Relaxed structures: Ca2Pd4Ge3Si

In Ca2Pd4Ge3Si, one Ca atom in 6 was replaced by Zr, La or Hf. All runs used one cell of 30 atoms, in which the atoms and the lattice relaxed.

Ca2Pd4Ge3Si (C222), relaxed in r2SCAN:
{"group": "C222", "cell": {"a": 5.942, "b": 6.005, "c": 10.314}, "sites": [["Ca", "4k", 0.25, 0.25, 0.7452], ["Ge", "2c", 0, 0.5, 0.5], ["Ge", "4k", 0.25, 0.25, 0.132], ["Pd", "2a", 0, 0, 0], ["Pd", "2b", 0, 0.5, 0], ["Pd", "4k", 0.25, 0.25, 0.3734], ["Si", "2d", 0, 0, 0.5]]}

Ca2Pd4Ge3Si (C222), relaxed in PBEsol:
{"group": "C222", "cell": {"a": 5.905, "b": 5.949, "c": 10.275}, "sites": [["Ca", "4k", 0.25, 0.25, 0.7455], ["Ge", "2c", 0, 0.5, 0.5], ["Ge", "4k", 0.25, 0.25, 0.1326], ["Pd", "2a", 0, 0, 0], ["Pd", "2b", 0, 0.5, 0], ["Pd", "4k", 0.25, 0.25, 0.3726], ["Si", "2d", 0, 0, 0.5]]}

Ca2Pd4Ge3Si (C222), relaxed in HSE06:
{"group": "C222", "cell": {"a": 5.939, "b": 6.02, "c": 10.313}, "sites": [["Ca", "4k", 0.25, 0.25, 0.7445], ["Ge", "2c", 0, 0.5, 0.5], ["Ge", "4k", 0.25, 0.25, 0.1305], ["Pd", "2a", 0, 0, 0], ["Pd", "2b", 0, 0.5, 0], ["Pd", "4k", 0.25, 0.25, 0.3731], ["Si", "2d", 0, 0, 0.5]]}

Zr substituting for Ca in Ca2Pd4Ge3Si (C222), 1 in 6, relaxed in r2SCAN:
30
Lattice="-4.1952 4.1831 0 -4.2703 -8.4417 0 0 0 10.2132" pbc="T T T"
Pd -6.342 -6.328 0.019
Pd -4.267 -4.264 0.027
Pd -8.444 -4.228 0.027
Pd -6.369 -2.164 0.019
Pd -2.123 -2.117 0.016
Pd -4.22 -0.025 0.016
Ge -2.187 -4.274 1.35
Ge -6.355 -4.246 1.4
Ge -2.058 0.041 1.35
Ca -4.222 -2.121 2.575
Ca -4.218 2.071 2.575
Zr -4.258 -6.338 2.77
Pd -6.355 -4.246 3.815
Pd -2.144 -4.236 3.79
Pd -2.101 0.003 3.79
Si -4.28 -8.411 5.056
Si -4.235 -4.264 5.056
Ge -6.343 -2.136 5.088
Ge -2.123 -2.117 5.081
Si -4.22 -0.025 5.088
Ge -2.098 2.086 5.088
Pd -4.258 -6.338 6.34
Pd -4.231 -2.151 6.379
Pd -4.209 2.101 6.379
Ca -6.355 -4.246 7.615
Ca -6.321 -0.035 7.626
Ca -2.119 -0.015 7.626
Ge -4.258 -6.338 8.823
Ge -4.25 -2.152 8.887
Ge -4.19 2.102 8.887

Zr substituting for Ca in Ca2Pd4Ge3Si (C222), 1 in 6, relaxed in PBEsol:
30
Lattice="-4.1641 4.1516 0 -4.2262 -8.3656 0 0 0 10.1868" pbc="T T T"
Pd -6.282 -6.271 0.018
Pd -8.371 -4.184 0.026
Pd -4.224 -4.223 0.026
Pd -6.313 -2.137 0.018
Pd -2.103 -2.097 0.017
Pd -4.185 -0.021 0.018
Ge -6.298 -4.204 1.397
Ge -2.161 -4.232 1.357
Ge -2.044 0.039 1.357
Ca -4.187 -2.102 2.568
Ca -4.182 2.06 2.568
Zr -4.216 -6.279 2.729
Pd -6.298 -4.204 3.794
Pd -2.123 -4.2 3.776
Pd -2.082 0.007 3.776
Si -4.233 -8.338 5.044
Si -4.199 -4.221 5.044
Ge -6.287 -2.116 5.077
Ge -2.103 -2.097 5.068
Si -4.185 -0.021 5.077
Ge -2.083 2.074 5.077
Pd -4.216 -6.279 6.337
Pd -4.193 -2.129 6.375
Pd -4.177 2.088 6.375
Ca -6.298 -4.204 7.603
Ca -6.268 -0.03 7.607
Ca -2.102 -0.012 7.607
Ge -4.216 -6.279 8.796
Ge -4.211 -2.127 8.856
Ge -4.159 2.086 8.856

Zr substituting for Ca in Ca2Pd4Ge3Si (C222), 1 in 6, relaxed in HSE06:
30
Lattice="-4.1992 4.1858 0 -4.2799 -8.4525 0 0 0 10.1888" pbc="T T T"
Pd -6.347 -6.324 0.023
Pd -4.288 -4.276 0.032
Pd -8.444 -4.23 0.032
Pd -6.385 -2.183 0.023
Pd -2.127 -2.12 0.022
Pd -4.226 -0.027 0.022
Ge -2.21 -4.297 1.319
Ge -2.043 0.057 1.319
Ge -6.366 -4.253 1.419
Ca -4.234 -2.13 2.567
Ca -4.218 2.076 2.567
Zr -4.266 -6.346 2.78
Pd -6.366 -4.253 3.841
Pd -6.34 -0.044 3.759
Pd -2.113 -0.01 3.759
Si -4.222 -4.269 5.035
Si -0.031 0.029 5.035
Ge -6.349 -2.118 5.069
Ge -2.127 -2.12 5.069
Si -4.226 -0.027 5.072
Ge -2.103 2.064 5.069
Pd -4.266 -6.346 6.309
Pd -4.238 -2.155 6.365
Pd -4.214 2.101 6.365
Ca -6.366 -4.253 7.575
Ca -6.33 -0.038 7.614
Ca -2.122 -0.016 7.614
Ge -4.266 -6.346 8.805
Ge -4.264 -2.164 8.892
Ge -4.188 2.11 8.892

La substituting for Ca in Ca2Pd4Ge3Si (C222), 1 in 6, relaxed in r2SCAN:
30
Lattice="-4.2198 4.2151 0 -4.3245 -8.535 0 0 0 10.2598" pbc="T T T"
Pd -2.145 -2.142 0.006
Pd -4.255 -0.035 0.007
Ge -2.183 -4.288 1.321
Ge -2.107 0.003 1.321
Ge -6.417 -4.302 1.371
Ca -4.269 -2.16 2.594
Ca -4.24 2.09 2.594
La -4.307 -6.41 2.679
Pd -2.165 -0.051 3.816
Pd -6.344 -0.018 3.816
Pd -6.417 -4.302 3.903
Si -4.25 -4.238 5.134
Ge -6.348 -2.135 5.136
Ge -2.145 -2.142 5.148
Si -4.255 -0.035 5.146
Si -0.04 -0.047 5.134
Ge -2.161 2.065 5.136
Pd -4.307 -6.41 6.34
Pd -4.256 -2.147 6.451
Pd -4.253 2.077 6.451
Ca -6.417 -4.302 7.621
Ca -2.167 -4.273 7.672
Ca -2.122 -0.012 7.672
Ge -4.307 -6.41 8.87
Ge -4.271 -2.159 8.929
Ge -4.238 2.089 8.929
Pd -6.427 -6.41 10.239
Pd -8.526 -4.312 10.24
Pd -4.308 -4.293 10.24
Pd -6.407 -2.195 10.239

La substituting for Ca in Ca2Pd4Ge3Si (C222), 1 in 6, relaxed in PBEsol:
30
Lattice="-4.1894 4.1854 0 -4.2834 -8.465 0 0 0 10.2154" pbc="T T T"
Pd -2.126 -2.124 0.009
Pd -4.221 -0.031 0.011
Ge -2.161 -4.252 1.329
Ge -2.091 0.003 1.329
Ge -6.362 -4.264 1.362
Ca -4.234 -2.14 2.585
Ca -4.208 2.077 2.585
La -4.268 -6.357 2.66
Pd -6.299 -0.018 3.8
Pd -2.142 -0.044 3.8
Pd -6.362 -4.264 3.855
Si -4.224 -4.212 5.107
Ge -6.305 -2.126 5.11
Ge -2.126 -2.124 5.127
Si -4.221 -0.031 5.125
Si -0.028 -0.036 5.107
Ge -2.136 2.063 5.11
Pd -4.268 -6.357 6.332
Pd -4.226 -2.133 6.426
Pd -4.215 2.07 6.426
Ca -6.362 -4.264 7.599
Ca -2.146 -4.238 7.636
Ca -2.106 -0.011 7.636
Ge -4.268 -6.357 8.83
Ge -4.232 -2.136 8.882
Ge -4.209 2.073 8.882
Pd -6.372 -6.359 10.196
Pd -8.459 -4.273 10.197
Pd -4.266 -4.255 10.197
Pd -6.353 -2.169 10.196

La substituting for Ca in Ca2Pd4Ge3Si (C222), 1 in 6, relaxed in HSE06:
30
Lattice="-4.2165 4.2123 0 -4.3457 -8.5539 0 0 0 10.241" pbc="T T T"
Pd -2.151 -2.149 0.007
Pd -4.26 -0.043 0.009
Ge -2.216 -4.319 1.277
Ge -2.087 0.021 1.277
Ge -6.432 -4.32 1.411
Ca -4.286 -2.179 2.582
Ca -4.233 2.093 2.582
La -4.324 -6.426 2.706
Pd -2.185 -0.075 3.769
Pd -6.334 -0.011 3.769
Pd -6.432 -4.32 3.971
Si -4.222 -4.241 5.121
Ge -6.347 -2.106 5.123
Ge -2.151 -2.149 5.135
Si -0.081 -0.057 5.121
Si -4.26 -0.043 5.132
Ge -2.172 2.02 5.123
Pd -4.324 -6.426 6.304
Pd -4.257 -2.15 6.452
Pd -4.262 2.063 6.452
Ca -6.432 -4.32 7.567
Ca -2.179 -4.283 7.673
Ca -2.123 -0.016 7.673
Ge -4.324 -6.426 8.849
Ge -4.29 -2.18 8.939
Ge -4.229 2.094 8.939
Pd -6.435 -6.407 10.222
Pd -8.52 -4.322 10.224
Pd -4.344 -4.319 10.224
Pd -6.43 -2.233 10.222

Hf substituting for Ca in Ca2Pd4Ge3Si (C222), 1 in 6, relaxed in r2SCAN:
30
Lattice="-4.1842 4.1702 0 -4.2548 -8.4115 0 0 0 10.2495" pbc="T T T"
Pd -6.325 -6.311 0.026
Pd -8.423 -4.214 0.036
Pd -4.247 -4.245 0.036
Pd -6.345 -2.148 0.026
Pd -2.116 -2.109 0.011
Pd -4.208 -0.024 0.01
Ge -2.173 -4.252 1.365
Ge -6.335 -4.229 1.397
Ge -2.058 0.034 1.365
Ca -4.205 -2.107 2.589
Ca -4.21 2.06 2.589
Hf -4.243 -6.315 2.76
Pd -6.335 -4.229 3.8
Pd -2.158 -4.243 3.802
Pd -2.073 0.025 3.802
Si -4.25 -8.362 5.076
Ge -6.33 -6.315 5.113
Si -4.236 -4.267 5.076
Ge -6.341 -2.144 5.113
Ge -2.116 -2.109 5.084
Si -4.208 -0.024 5.095
Pd -4.243 -6.315 6.404
Pd -4.22 -2.148 6.392
Pd -4.196 2.101 6.392
Ca -6.299 -0.031 7.647
Ca -2.117 -0.016 7.647
Ca -6.335 -4.229 7.657
Ge -4.243 -6.315 8.872
Ge -4.235 -2.143 8.907
Ge -4.18 2.095 8.907

Hf substituting for Ca in Ca2Pd4Ge3Si (C222), 1 in 6, relaxed in PBEsol:
30
Lattice="-4.1554 4.138 0 -4.208 -8.3288 0 0 0 10.2349" pbc="T T T"
Pd -4.196 -8.304 0.035
Pd -6.266 -6.247 0.022
Pd -4.203 -4.198 0.035
Pd -6.288 -2.117 0.022
Pd -2.095 -2.087 0.012
Pd -4.173 -0.018 0.013
Ge -6.277 -4.182 1.397
Ge -2.144 -4.206 1.374
Ge -2.046 0.033 1.374
Ca -4.169 -2.086 2.584
Ca -4.177 2.05 2.584
Hf -4.199 -6.251 2.701
Pd -6.277 -4.182 3.784
Pd -2.136 -4.208 3.793
Pd -2.055 0.035 3.793
Si -4.2 -8.283 5.071
Ge -6.273 -6.243 5.115
Si -4.198 -4.219 5.071
Ge -6.281 -2.121 5.115
Ge -2.095 -2.087 5.072
Si -4.173 -0.018 5.088
Pd -4.199 -6.251 6.412
Pd -4.176 -2.122 6.398
Pd -4.17 2.087 6.398
Ca -6.246 -0.024 7.638
Ca -2.1 -0.011 7.638
Ca -6.277 -4.182 7.655
Ge -4.199 -6.251 8.858
Ge -4.193 -2.114 8.885
Ge -4.153 2.079 8.885

Hf substituting for Ca in Ca2Pd4Ge3Si (C222), 1 in 6, relaxed in HSE06:
30
Lattice="-4.1868 4.1729 0 -4.2734 -8.4328 0 0 0 10.2241" pbc="T T T"
Pd -6.341 -6.321 0.03
Pd -4.27 -4.261 0.039
Pd -8.435 -4.23 0.039
Pd -6.364 -2.17 0.03
Pd -2.122 -2.115 0.011
Pd -4.216 -0.029 0.012
Ge -2.193 -4.273 1.337
Ge -2.051 0.042 1.337
Ge -6.352 -4.245 1.41
Ca -4.22 -2.12 2.582
Ca -4.211 2.062 2.582
Hf -4.259 -6.332 2.753
Pd -6.352 -4.245 3.822
Pd -2.16 -4.243 3.777
Pd -2.084 0.012 3.777
Si -4.286 -8.383 5.059
Ge -6.349 -6.355 5.096
Si -4.232 -4.281 5.059
Ge -6.355 -2.136 5.096
Ge -2.122 -2.115 5.072
Si -4.216 -0.029 5.08
Pd -4.259 -6.332 6.381
Pd -4.231 -2.157 6.375
Pd -4.2 2.099 6.375
Ca -6.352 -4.245 7.621
Ca -6.311 -0.039 7.632
Ca -2.121 -0.02 7.632
Ge -4.259 -6.332 8.86
Ge -4.252 -2.158 8.906
Ge -4.179 2.1 8.906
